Relaxed structures: Nb8In

Films of Nb8In with (110) faces were cut to different thicknesses. Each has the bulk's composition, and bare surfaces. The in-plane lattice was held at the bulk's, and all atoms relaxed.

Nb8In (I4/mmm), relaxed in r2SCAN+rVV10:
{"group": "I4/mmm", "cell": {"a": 9.876, "c": 3.376}, "sites": [["In", "2a", 0, 0, 0], ["Nb", "8h", 0.1709, 0.1709, 0.5], ["Nb", "8i", 0, 0.3343, 0]]}

The (110) surface of Nb8In (I4/mmm), 6.9 Å film, relaxed in r2SCAN:
9
Lattice="7.207 -0.0056 0 -0.7916 3.2895 0 0 0 17.7605" pbc="T T F"
Nb 0 0 6.452
Nb 4.642 1.117 6.693
Nb 1.773 2.167 6.693
Nb 2.249 0.541 8.88
In -0.396 1.645 8.88
Nb 4.166 2.743 8.88
Nb 4.642 1.117 11.067
Nb 1.773 2.167 11.067
Nb 0 0 11.309

The (110) surface of Nb8In (I4/mmm), 6.9 Å film, relaxed in PBEsol:
9
Lattice="7.1469 0 0 -0.7825 3.2516 0 0 0 17.7605" pbc="T T F"
Nb 0 0 6.473
Nb 4.595 1.106 6.705
Nb 1.77 2.146 6.705
Nb 2.24 0.539 8.88
In -0.391 1.626 8.88
Nb 4.124 2.712 8.88
Nb 4.595 1.106 11.055
Nb 1.77 2.146 11.055
Nb 0 0 11.288

The (110) surface of Nb8In (I4/mmm), 6.9 Å film, relaxed in r2SCAN+rVV10:
9
Lattice="7.1844 -0.007 0 -0.7898 3.2818 0 0 0 17.7605" pbc="T T F"
Nb 0 0 6.459
Nb 4.618 1.111 6.691
Nb 1.777 2.164 6.691
Nb 2.244 0.54 8.88
In -0.395 1.641 8.88
Nb 4.151 2.735 8.88
Nb 4.618 1.111 11.069
Nb 1.777 2.164 11.069
Nb 0 0 11.302

The (110) surface of Nb8In (I4/mmm), 13.9 Å film, relaxed in r2SCAN:
18
Lattice="7.207 -0.0056 0 -0.7916 3.2895 0 0 0 24.7091" pbc="T T F"
Nb 0 0 6.479
Nb 4.604 1.108 6.684
Nb 1.811 2.176 6.684
Nb 2.276 0.548 8.832
Nb 4.139 2.736 8.832
In -0.396 1.645 8.86
Nb 4.541 1.093 11.193
Nb 1.875 2.191 11.193
Nb 0 0 11.255
Nb 2.271 0.546 13.516
Nb -0.396 1.645 13.454
Nb 4.145 2.737 13.516
In 0 0 15.849
Nb 4.535 1.091 15.877
Nb 1.881 2.193 15.877
Nb 2.207 0.531 18.025
Nb 4.208 2.753 18.025
Nb -0.396 1.645 18.23

The (110) surface of Nb8In (I4/mmm), 13.9 Å film, relaxed in PBEsol:
18
Lattice="7.1469 0 0 -0.7825 3.2516 0 0 0 24.7091" pbc="T T F"
Nb 0 0 6.514
Nb 4.57 1.1 6.72
Nb 1.794 2.152 6.72
Nb 2.264 0.545 8.866
In -0.391 1.626 8.881
Nb 4.1 2.707 8.866
Nb 4.503 1.084 11.203
Nb 1.861 2.168 11.203
Nb 0 0 11.263
Nb -0.391 1.626 13.446
Nb 2.252 0.542 13.506
Nb 4.112 2.71 13.506
In 0 0 15.828
Nb 4.491 1.081 15.844
Nb 1.873 2.171 15.844
Nb 2.185 0.526 17.989
Nb 4.179 2.726 17.989
Nb -0.391 1.626 18.195

The (110) surface of Nb8In (I4/mmm), 13.9 Å film, relaxed in r2SCAN+rVV10:
18
Lattice="7.1844 -0.007 0 -0.7898 3.2818 0 0 0 24.7091" pbc="T T F"
Nb 0 0 6.495
Nb 4.583 1.103 6.69
Nb 1.811 2.172 6.69
Nb 2.27 0.546 8.844
Nb 4.125 2.729 8.844
In -0.395 1.641 8.869
Nb 4.527 1.089 11.195
Nb 1.868 2.185 11.195
Nb 0 0 11.256
Nb 2.263 0.545 13.514
Nb -0.395 1.641 13.453
Nb 4.132 2.73 13.514
In 0 0 15.84
Nb 4.519 1.088 15.865
Nb 1.875 2.187 15.865
Nb 2.206 0.531 18.019
Nb 4.188 2.744 18.019
Nb -0.395 1.641 18.214

The (110) surface of Nb8In (I4/mmm), 20.8 Å film, relaxed in r2SCAN:
27
Lattice="7.207 -0.0056 0 -0.7916 3.2895 0 0 0 31.6576" pbc="T T F"
Nb 0 0 6.473
Nb 4.59 1.105 6.643
Nb 1.826 2.179 6.643
Nb 2.278 0.548 8.8
In -0.396 1.645 8.847
Nb 4.137 2.736 8.8
Nb 0 0 11.236
Nb 4.542 1.093 11.16
Nb 1.873 2.191 11.16
Nb -0.396 1.645 13.431
Nb 2.284 0.55 13.476
Nb 4.132 2.734 13.476
In 0 0 15.829
Nb 4.477 1.077 15.829
Nb 1.938 2.206 15.829
Nb 2.284 0.55 18.181
Nb -0.396 1.645 18.226
Nb 4.132 2.734 18.181
Nb 0 0 20.422
Nb 4.542 1.093 20.497
Nb 1.873 2.191 20.497
In -0.396 1.645 22.81
Nb 2.278 0.548 22.857
Nb 4.137 2.736 22.857
Nb 4.59 1.105 25.015
Nb 1.826 2.179 25.015
Nb 0 0 25.184

The (110) surface of Nb8In (I4/mmm), 20.8 Å film, relaxed in PBEsol:
27
Lattice="7.1469 0 0 -0.7825 3.2516 0 0 0 31.6576" pbc="T T F"
Nb 0 0 6.531
Nb 4.557 1.097 6.704
Nb 1.808 2.155 6.704
Nb 2.268 0.546 8.86
In -0.391 1.626 8.893
Nb 4.097 2.706 8.86
Nb 4.504 1.084 11.196
Nb 1.861 2.168 11.196
Nb 0 0 11.27
Nb -0.391 1.626 13.449
Nb 2.265 0.545 13.494
Nb 4.099 2.706 13.494
In 0 0 15.829
Nb 4.438 1.068 15.829
Nb 1.926 2.183 15.829
Nb 2.265 0.545 18.163
Nb -0.391 1.626 18.209
Nb 4.099 2.706 18.163
Nb 0 0 20.387
Nb 4.504 1.084 20.462
Nb 1.861 2.168 20.462
Nb 2.268 0.546 22.798
In -0.391 1.626 22.764
Nb 4.097 2.706 22.798
Nb 4.557 1.097 24.953
Nb 1.808 2.155 24.953
Nb 0 0 25.126

The (110) surface of Nb8In (I4/mmm), 20.8 Å film, relaxed in r2SCAN+rVV10:
27
Lattice="7.1844 -0.007 0 -0.7898 3.2818 0 0 0 31.6576" pbc="T T F"
Nb 0 0 6.496
Nb 4.571 1.1 6.661
Nb 1.823 2.175 6.661
Nb 2.271 0.547 8.823
Nb 4.123 2.728 8.823
In -0.395 1.641 8.865
Nb 0 0 11.245
Nb 4.528 1.09 11.173
Nb 1.866 2.185 11.173
Nb -0.395 1.641 13.441
Nb 2.275 0.547 13.486
Nb 4.12 2.727 13.486
In 0 0 15.829
Nb 4.466 1.075 15.829
Nb 1.929 2.2 15.829
Nb 2.275 0.547 18.172
Nb -0.395 1.641 18.217
Nb 4.12 2.727 18.172
Nb 0 0 20.412
Nb 4.528 1.09 20.485
Nb 1.866 2.185 20.485
Nb 2.271 0.547 22.835
In -0.395 1.641 22.793
Nb 4.123 2.728 22.835
Nb 4.571 1.1 24.997
Nb 1.823 2.175 24.997
Nb 0 0 25.162
